BaLaFeRuO6 (P-421m)

BaLaFeRuO6 was built from BaLaNiRuO6 (I-4) by replacing Ni by Fe, then rearranging the Fe and Ru atoms into a pattern of space group P-421m.

Method
We optimised the atoms and lattice with plane-wave r2SCAN in VASP, keeping the symmetry. For comparison we relaxed it with PBEsol (VASP) and the machine-learned potential SevenNet-0.

Computing times, on virtual CPUs of a shared Intel Xeon server
Method | k-points | One run
r2SCAN (VASP) | 5×5×4 | not given
r2SCAN (GPAW) | 5×5×4 | 19 min on 8 CPUs
PBEsol (VASP) | 5×5×4 | not given
mBEEF (VASP) | 5×5×4 | not given
HSE06 (VASP) | 3×3×2 | not given
SevenNet-0 | n/a | under 1 s on 1 CPU
PBEsol+DMFT (w2dynamics) | 6×6×4 | not given
One run is the wall time to compute the 20-atom cell from scratch, at fixed geometry with those k-points, plus any analysis of its bands, orbitals and charges, which differs between methods. DMFT's k-points and times are for primitive cells, which can have fewer atoms, and one run covers its bands and all the iterations of its loop.

r2SCAN tends to overstate a metal's moments. The density of states is a broadened average over interpolated bands, and can be 20% or more from the value at the Fermi level itself. Bulk BaLaFeRuO6 (P-421m order) was computed with parallel spins. At its relaxed geometry under PBEsol, one antiparallel start ends about 95 meV per magnetic atom higher, and no other order was tried. That test may not hold for r2SCAN, which finds much larger moments. The k-mesh alone can make changes of about 3% in the density of states, so its trend here is hardly resolved.

Properties
Property | r2SCAN | PBEsol | SevenNet-0
Formation energy (eV/atom) | −2.406 | −2.188 | n/a
Spin moment per atom (μB) | 0.66 | 0.56 | n/a
Volume per atom (Å³) | 12.49 | 12.02 | 12.99
Density of states within 0.4 eV of E_F (states/eV per atom) | 0.23 | 0.44 | n/a

It has no band gap in r2SCAN. Dynamical mean-field theory (PBEsol+DMFT in w2dynamics; U = 7.2 eV and J = 0.82 eV on Fe d; U = 4.8 eV and J = 0.62 eV on Ru d; a static U of 8 eV on O p; no 4f states) describes the paramagnet at 600 K. Such results depend on U and J, and some true Mott insulators stay metals. The paramagnet is a metal whose carriers scatter off the localised d electrons of Fe, so no mass enhancement is given. It has unscreened d moments of up to 4.2 μB.

Stability
At 0 K, SevenNet-0 finds it unstable, with imaginary vibration at the zone centre (down to 71i cm⁻¹). In r2SCAN another ordering, of space group I-4, lies 24 meV/atom lower.

Structure
data_BaLaFeRuO6
_symmetry_space_group_name_H-M 'P-421m'
_symmetry_Int_Tables_number 113
_cell_length_a 5.536
_cell_length_b 5.536
_cell_length_c 8.151
_cell_angle_alpha 90
_cell_angle_beta 90
_cell_angle_gamma 90
loop_
_atom_site_label
_atom_site_fract_x
_atom_site_fract_y
_atom_site_fract_z
O1 0 0 0.2527
O2 0.3017 0.1983 0.4812
O3 0.721 0.221 0.0106
Fe1 0 0 0
Ru1 0 0 0.5
Ba1 0 0.5 0.2463
La1 0.5 0 0.2306